Relaxed structures: Cs2CuBiI6

In Cs2CuBiI6, every I atom was replaced by Cl or Br. Each began in the structure of Cs2CuBiI6, and the atoms and the lattice relaxed within its symmetry.

Cs2CuBiCl6 (P4/mmm), unstable to distortion according to a learned potential, relaxed in PBEsol (VASP):
{"group": "P4/mmm", "cell": {"a": 5.341, "c": 10.155}, "sites": [["Bi", "1b", 0, 0, 0.5], ["Cl", "2e", 0, 0.5, 0.5], ["Cl", "2f", 0, 0.5, 0], ["Cl", "2g", 0, 0, 0.234], ["Cs", "2h", 0.5, 0.5, 0.2095], ["Cu", "1a", 0, 0, 0]]}

Cs2CuBiBr6 (P4/mmm), held on the lattice of Cs2CuBiI6, relaxed in PBEsol (VASP):
{"group": "P4/mmm", "cell": {"a": 5.986, "c": 11.487}, "sites": [["Bi", "1b", 0, 0, 0.5], ["Br", "2e", 0, 0.5, 0.5], ["Br", "2f", 0, 0.5, 0], ["Br", "2g", 0, 0, 0.2467], ["Cs", "2h", 0.5, 0.5, 0.1936], ["Cu", "1a", 0, 0, 0]]}
